Relaxed structures: Cs3RbO8

In Cs3RbO8, every Rb atom was replaced by Na or K. Each began in the structure of Cs3RbO8, and the atoms and the lattice relaxed within its symmetry.

Cs3RbO8 (C2), relaxed in PBEsol:
{"group": "C2", "cell": {"a": 15.016, "b": 4.762, "c": 7.109, "beta": 99.87}, "sites": [["Cs", "2b", 0, 0.4521, 0.5], ["Cs", "4c", 0.2459, 0.8033, 0.7508], ["O", "4c", 0.0966, 0.4773, 0.9201], ["O", "4c", 0.1024, 0.9843, 0.3933], ["O", "4c", 0.1389, 0.2649, 0.8527], ["O", "4c", 0.1464, 0.7714, 0.3307], ["Rb", "2a", 0, 0.9454, 0]]}

Cs3RbO8 (C2), relaxed in r2SCAN:
{"group": "C2", "cell": {"a": 15.239, "b": 4.798, "c": 7.187, "beta": 100.18}, "sites": [["Cs", "2a", 0, 0.2061, 0], ["Cs", "4c", 0.2453, 0.5506, 0.251], ["O", "4c", 0.0961, 0.2248, 0.4222], ["O", "4c", 0.1027, 0.734, 0.8917], ["O", "4c", 0.1376, 0.0157, 0.3532], ["O", "4c", 0.146, 0.5235, 0.8284], ["Rb", "2b", 0, 0.6966, 0.5]]}

Cs3NaO8 (C2/m), relaxed in r2SCAN:
{"group": "C2/m", "cell": {"a": 14.094, "b": 4.47, "c": 7.788, "beta": 99.33}, "sites": [["Cs", "2d", 0, 0.5, 0.5], ["Cs", "4i", 0.2339, 0.5, 0.232], ["Na", "2a", 0, 0, 0], ["O", "4i", 0.0873, 0, 0.2713], ["O", "4i", 0.1462, 0, 0.424], ["O", "8j", 0.0962, 0.3524, 0.8877]]}

Cs3KO8 (C2), relaxed in r2SCAN:
{"group": "C2", "cell": {"a": 15.313, "b": 4.605, "c": 7.239, "beta": 102.2}, "sites": [["Cs", "2a", 0, 0.2172, 0], ["Cs", "4c", 0.2419, 0.5468, 0.2518], ["K", "2b", 0, 0.6985, 0.5], ["O", "4c", 0.0902, 0.2248, 0.4321], ["O", "4c", 0.1018, 0.7426, 0.8777], ["O", "4c", 0.1301, 0.0067, 0.3629], ["O", "4c", 0.1455, 0.5212, 0.821]]}

Cs3KO8 (C2), held on the lattice of Cs3RbO8, relaxed in PBEsol:
{"group": "C2", "cell": {"a": 15.226, "b": 4.669, "c": 7.208, "beta": 101.26}, "sites": [["Cs", "2b", 0, 0.4566, 0.5], ["Cs", "4c", 0.2437, 0.804, 0.752], ["K", "2a", 0, 0.9455, 0], ["O", "4c", 0.0912, 0.4762, 0.929], ["O", "4c", 0.1014, 0.9876, 0.3815], ["O", "4c", 0.1323, 0.2597, 0.8621], ["O", "4c", 0.1469, 0.7715, 0.3259]]}

Cs3KO8 (C2), held on the lattice of Cs3RbO8, relaxed in r2SCAN:
{"group": "C2", "cell": {"a": 15.315, "b": 4.764, "c": 7.229, "beta": 100.74}, "sites": [["Cs", "2a", 0, 0.2094, 0], ["Cs", "4c", 0.2428, 0.5529, 0.2523], ["K", "2b", 0, 0.6951, 0.5], ["O", "4c", 0.0896, 0.2215, 0.4332], ["O", "4c", 0.101, 0.7362, 0.878], ["O", "4c", 0.1306, 0.0118, 0.3632], ["O", "4c", 0.1467, 0.5254, 0.8209]]}
